Relaxed structures: Sc3Rh4Cu

One point defect at a time was put into Sc3Rh4Cu: Rh-on-Sc antisite (8-fold site); Sc-on-Rh antisite (14-fold site). The perfect cell has 32 atoms. Its lattice was held, and the atoms relaxed.

Sc3Rh4Cu (R-3m), relaxed in PBEsol:
{"group": "R-3m", "cell": {"a": 4.405, "c": 21.575}, "sites": [["Cu", "3b", 0, 0, 0.5], ["Rh", "6c", 0, 0, 0.1231], ["Rh", "6c", 0, 0, 0.3758], ["Sc", "3a", 0, 0, 0], ["Sc", "6c", 0, 0, 0.2429]]}

A neutral Rh-on-Sc antisite (8-fold site) in Sc3Rh4Cu (R-3m), 32-atom cell, relaxed in r2SCAN:
{"group": "R-3m", "cell": {"a": 8.873, "c": 21.73}, "sites": [["Cu", "3b", 0, 0, 0.5], ["Cu", "9d", 0, 0.5, 0.5], ["Rh", "3a", 0, 0, 0], ["Rh", "6c", 0, 0, 0.124], ["Rh", "6c", 0, 0, 0.3757], ["Rh", "18h", 0.0002, 0.5001, 0.8762], ["Rh", "18h", 0.0009, 0.5005, 0.625], ["Sc", "6c", 0, 0, 0.2429], ["Sc", "9e", 0, 0.5, 0], ["Sc", "18h", 0.0068, 0.5034, 0.7554]]}

A neutral Rh-on-Sc antisite (8-fold site) in Sc3Rh4Cu (R-3m), 32-atom cell, relaxed in PBEsol:
{"group": "R-3m", "cell": {"a": 8.81, "c": 21.575}, "sites": [["Cu", "3b", 0, 0, 0.5], ["Cu", "9d", 0, 0.5, 0.5], ["Rh", "3a", 0, 0, 0], ["Rh", "6c", 0, 0, 0.1238], ["Rh", "6c", 0, 0, 0.3757], ["Rh", "18h", 0.0004, 0.5002, 0.8762], ["Rh", "18h", 0.0011, 0.5006, 0.6249], ["Sc", "6c", 0, 0, 0.2431], ["Sc", "9e", 0, 0.5, 0], ["Sc", "18h", 0.006, 0.503, 0.7553]]}

A neutral Sc-on-Rh antisite (14-fold site) in Sc3Rh4Cu (R-3m), 32-atom cell, relaxed in r2SCAN:
{"group": "R3m", "cell": {"a": 8.873, "c": 21.73}, "sites": [["Cu", "3a", 0, 0, 0.4931], ["Cu", "9b", 0.1686, 0.3372, 0.8333], ["Rh", "3a", 0, 0, 0.122], ["Rh", "3a", 0, 0, 0.3742], ["Rh", "3a", 0, 0, 0.8747], ["Rh", "9b", 0.0005, 0.5003, 0.1236], ["Rh", "9b", 0.0059, 0.503, 0.375], ["Rh", "9b", 0.1671, 0.3342, 0.9585], ["Rh", "9b", 0.1716, 0.3432, 0.2138], ["Sc", "3a", 0, 0, 0.0034], ["Sc", "3a", 0, 0, 0.2402], ["Sc", "3a", 0, 0, 0.611], ["Sc", "3a", 0, 0, 0.7573], ["Sc", "9b", 0.0005, 0.5003, 0.7592], ["Sc", "9b", 0.0127, 0.5064, 0.002], ["Sc", "9b", 0.1778, 0.3557, 0.5759]]}

A neutral Sc-on-Rh antisite (14-fold site) in Sc3Rh4Cu (R-3m), 32-atom cell, relaxed in PBEsol:
{"group": "R3m", "cell": {"a": 8.81, "c": 21.575}, "sites": [["Cu", "3a", 0, 0, 0.4934], ["Cu", "9b", 0.1686, 0.3373, 0.8334], ["Rh", "3a", 0, 0, 0.122], ["Rh", "3a", 0, 0, 0.374], ["Rh", "3a", 0, 0, 0.8747], ["Rh", "9b", 0.0003, 0.5001, 0.1237], ["Rh", "9b", 0.0054, 0.5027, 0.3752], ["Rh", "9b", 0.1671, 0.3341, 0.9584], ["Rh", "9b", 0.1713, 0.3426, 0.2136], ["Sc", "3a", 0, 0, 0.0032], ["Sc", "3a", 0, 0, 0.2406], ["Sc", "3a", 0, 0, 0.6114], ["Sc", "3a", 0, 0, 0.7569], ["Sc", "9b", 0.0005, 0.5003, 0.7589], ["Sc", "9b", 0.012, 0.506, 0.002], ["Sc", "9b", 0.1774, 0.3547, 0.5762]]}
